Relaxed structures: FeSb

In FeSb, the spins of the Fe atoms were started parallel, alternating in sign from one plane of Fe to the next, or absent. The atoms, the lattice and the sizes of the moments relaxed in each state.

FeSb (P63/mmc), spins ferromagnetic, relaxed in PBE (VASP):
{"group": "P6_3/mmc", "cell": {"a": 4.016, "c": 5.009}, "sites": [["Fe", "2a", 0, 0, 0], ["Sb", "2d", "1/3", "2/3", 0.75]]}

FeSb (started in P63/mmc), spins alternating (0001) planes, relaxed in PBE (VASP):
{"group": "P-3m1", "cell": {"a": 3.963, "c": 5.027}, "sites": [["Fe", "1a", 0, 0, 0], ["Fe", "1b", 0, 0, 0.5], ["Sb", "2d", "1/3", "2/3", 0.7499]]}

FeSb (started in P63/mmc), spins alternating (10-10) planes, relaxed in PBE (VASP):
{"group": "Cmcm", "cell": {"a": 4.045, "b": 6.918, "c": 5.049}, "sites": [["Fe", "4a", 0, 0, 0], ["Sb", "4c", 0, 0.3351, 0.25]]}

FeSb (P63/mmc), no spin, relaxed in PBE (VASP):
{"group": "P6_3/mmc", "cell": {"a": 3.964, "c": 5.026}, "sites": [["Fe", "2a", 0, 0, 0], ["Sb", "2d", "1/3", "2/3", 0.75]]}
